Relaxed structures: MgZn2O3

Biaxial strain was applied to MgZn2O3 in the (0001) plane. Positive strain is tensile. The atoms and the rest of the lattice relaxed, so that the only stress is the imposed one.

MgZn2O3 (P3m1), -2.4% biaxial strain in the (0001) plane, relaxed in PBEsol (VASP):
{"group": "P3m1", "cell": {"a": 3.176, "c": 15.899}, "sites": [["Mg", "1a", 0, 0, 0.5004], ["Mg", "1b", "1/3", "2/3", 0.6664], ["O", "1a", 0, 0, 0.0409], ["O", "1a", 0, 0, 0.3765], ["O", "1a", 0, 0, 0.7064], ["O", "1b", "1/3", "2/3", 0.2083], ["O", "1b", "1/3", "2/3", 0.5426], ["O", "1b", "1/3", "2/3", 0.8737], ["Zn", "1a", 0, 0, 0.1648], ["Zn", "1a", 0, 0, 0.8299], ["Zn", "1b", "1/3", "2/3", 0.332], ["Zn", "1b", "1/3", "2/3", 0.9975]]}

MgZn2O3 (P3m1), -1.2% biaxial strain in the (0001) plane, relaxed in PBEsol (VASP):
{"group": "P3m1", "cell": {"a": 3.215, "c": 15.714}, "sites": [["Mg", "1a", 0, 0, 0.5013], ["Mg", "1b", "1/3", "2/3", 0.6674], ["O", "1a", 0, 0, 0.0399], ["O", "1a", 0, 0, 0.3754], ["O", "1a", 0, 0, 0.7055], ["O", "1b", "1/3", "2/3", 0.2072], ["O", "1b", "1/3", "2/3", 0.5417], ["O", "1b", "1/3", "2/3", 0.8726], ["Zn", "1a", 0, 0, 0.1658], ["Zn", "1a", 0, 0, 0.831], ["Zn", "1b", "1/3", "2/3", 0.333], ["Zn", "1b", "1/3", "2/3", 0.9986]]}

MgZn2O3 (P3m1), +1.2% biaxial strain in the (0001) plane, relaxed in PBEsol (VASP):
{"group": "P3m1", "cell": {"a": 3.294, "c": 15.311}, "sites": [["Mg", "1a", 0, 0, 0.5033], ["Mg", "1b", "1/3", "2/3", 0.6696], ["O", "1a", 0, 0, 0.0376], ["O", "1a", 0, 0, 0.3731], ["O", "1a", 0, 0, 0.7035], ["O", "1b", "1/3", "2/3", 0.2049], ["O", "1b", "1/3", "2/3", 0.54], ["O", "1b", "1/3", "2/3", 0.8703], ["Zn", "1a", 0, 0, 0.168], ["Zn", "1a", 0, 0, 0.8333], ["Zn", "1b", "1/3", "2/3", 0.0007], ["Zn", "1b", "1/3", "2/3", 0.3351]]}

MgZn2O3 (P3m1), +2.4% biaxial strain in the (0001) plane, relaxed in PBEsol (VASP):
{"group": "P3m1", "cell": {"a": 3.333, "c": 15.069}, "sites": [["Mg", "1a", 0, 0, 0.5046], ["Mg", "1b", "1/3", "2/3", 0.6709], ["O", "1a", 0, 0, 0.0361], ["O", "1a", 0, 0, 0.372], ["O", "1a", 0, 0, 0.7021], ["O", "1b", "1/3", "2/3", 0.2036], ["O", "1b", "1/3", "2/3", 0.539], ["O", "1b", "1/3", "2/3", 0.8686], ["Zn", "1a", 0, 0, 0.1694], ["Zn", "1a", 0, 0, 0.8345], ["Zn", "1b", "1/3", "2/3", 0.0019], ["Zn", "1b", "1/3", "2/3", 0.3366]]}

MgZn2O3 (P3m1), +2.4% biaxial strain in the (0001) plane, other dimensions held, relaxed in PBEsol (VASP):
{"group": "P3m1", "cell": {"a": 3.333, "c": 15.519}, "sites": [["Mg", "1a", 0, 0, 0.5029], ["Mg", "1b", "1/3", "2/3", 0.6696], ["O", "1a", 0, 0, 0.0378], ["O", "1a", 0, 0, 0.373], ["O", "1a", 0, 0, 0.7042], ["O", "1b", "1/3", "2/3", 0.2048], ["O", "1b", "1/3", "2/3", 0.5402], ["O", "1b", "1/3", "2/3", 0.8707], ["Zn", "1a", 0, 0, 0.1677], ["Zn", "1a", 0, 0, 0.8334], ["Zn", "1b", "1/3", "2/3", 0.0006], ["Zn", "1b", "1/3", "2/3", 0.3346]]}
